Relaxed structures: ZrCoSb

One point defect at a time was put into ZrCoSb: Sb-on-Co antisite; Co-on-Sb antisite; H interstitial. The perfect cell has 24 atoms. Its lattice was held, and the atoms relaxed.

A neutral Sb-on-Co antisite in ZrCoSb (F-43m), 24-atom cell, spin-polarized, relaxed in PBEsol (VASP):
{"group": "F-43m", "cell": {"a": 12.047}, "sites": [["Co", "4c", 0.25, 0.25, 0.25], ["Co", "24f", 0, 0, 0.2513], ["Sb", "4d", 0.25, 0.25, 0.75], ["Sb", "16e", 0.1122, 0.1122, 0.8878], ["Sb", "16e", 0.127, 0.127, 0.373], ["Zr", "16e", 0.1152, 0.1152, 0.6152], ["Zr", "16e", 0.1281, 0.1281, 0.1281]]}

A neutral Co-on-Sb antisite in ZrCoSb (F-43m), 24-atom cell, spin-polarized, relaxed in PBEsol (VASP):
{"group": "F-43m", "cell": {"a": 12.047}, "sites": [["Co", "4d", 0.25, 0.25, 0.75], ["Co", "16e", 0.1248, 0.1248, 0.1248], ["Co", "16e", 0.1273, 0.1273, 0.6273], ["Sb", "4c", 0.25, 0.25, 0.25], ["Sb", "24f", 0, 0, 0.2489], ["Zr", "4a", 0, 0, 0], ["Zr", "4b", 0, 0, 0.5], ["Zr", "24g", 0.0033, 0.25, 0.75]]}

A neutral H interstitial in ZrCoSb (F-43m), 24-atom cell, relaxed in PBEsol (VASP):
25
Lattice="0 6.0237 6.0237 6.0237 0 6.0237 6.0237 6.0237 0" pbc="T T T"
H 1.53 0.079 1.486
Zr 0.027 2.988 2.99
Sb 3.031 2.99 2.987
Sb 5.977 6.01 3.063
Co 4.542 4.467 4.498
Co 7.55 7.507 4.505
Sb 3.107 6.01 5.933
Zr 3.04 2.985 6.001
Sb 6.054 2.99 6.009
Zr 6.076 6.003 6.032
Sb 9.06 6 6.004
Zr 3.034 9.012 6.006
Sb 6.05 9.022 6.006
Co 7.554 4.493 7.51
Co 4.549 7.507 7.506
Co 10.559 7.507 7.514
Co 7.554 10.584 7.51
Zr 3.056 6.021 9.035
Sb 6.049 6 9.016
Zr 9.032 6.003 8.988
Zr 6.045 9.009 9.019
Sb 9.058 9.022 9.014
Co 7.558 7.507 10.515
Co 10.566 10.526 10.522
Zr 6.029 6.021 12.008
